Crystal record: W2MoB3 (Amm2)

This crystal was modelled from W2MoC3 (Amm2; itself made from WC by substitution) by replacing C by B.

Structure relaxed by r2SCAN in the program VASP. Relaxed separately: PBEsol (VASP) and the machine-learned potential PET-OMat-S.

Computing times, on virtual CPUs of a shared server
Method | k-points | One run
r2SCAN (VASP) | 12×12×12 | not given
r2SCAN (GPAW) | 12×12×12 | 8.3 min on 8 CPUs
PBEsol (VASP) | 12×12×12 | not given
LAK (VASP) | 12×12×12 | not given
PET-OMat-S | n/a | under 1 s on 1 CPU
One run is the wall time to compute the 6-atom cell from scratch, at fixed geometry with those k-points, plus any analysis of its bands, orbitals and charges, which differs between methods.

The density of states is a broadened average over interpolated bands, and can be 20% or more from the value at the Fermi level itself.

Property | Method and value
Formation energy (eV/atom) | r2SCAN gives 0.122, PBEsol gives 0.061, PET-OMat-S gives −0.035
Volume per atom (Å³) | r2SCAN gives 11.43, PBEsol gives 11.25, PET-OMat-S gives 11.41
Bulk modulus (GPa) | PET-OMat-S gives 262
Density of states at E_F (states/eV per atom) | r2SCAN gives 0.85, PBEsol gives 0.87

It has no band gap in r2SCAN, and the states at the Fermi level are mainly W d and Mo d.

At 0 K, PET-OMat-S finds no imaginary vibration in a supercell of 24 atoms. In r2SCAN it is unstable against its elements.

data_W2MoB3
_symmetry_space_group_name_H-M 'Amm2'
_symmetry_Int_Tables_number 38
_cell_length_a 3.005
_cell_length_b 2.976
_cell_length_c 15.338
_cell_angle_alpha 90
_cell_angle_beta 90
_cell_angle_gamma 90
loop_
_atom_site_label
_atom_site_fract_x
_atom_site_fract_y
_atom_site_fract_z
B1 0.5 0 0.5548
B2 0.5 0 0.2224
B3 0.5 0 0.8884
Mo1 0 0 0.3341
W1 0 0 0.0007
W2 0 0 0.6663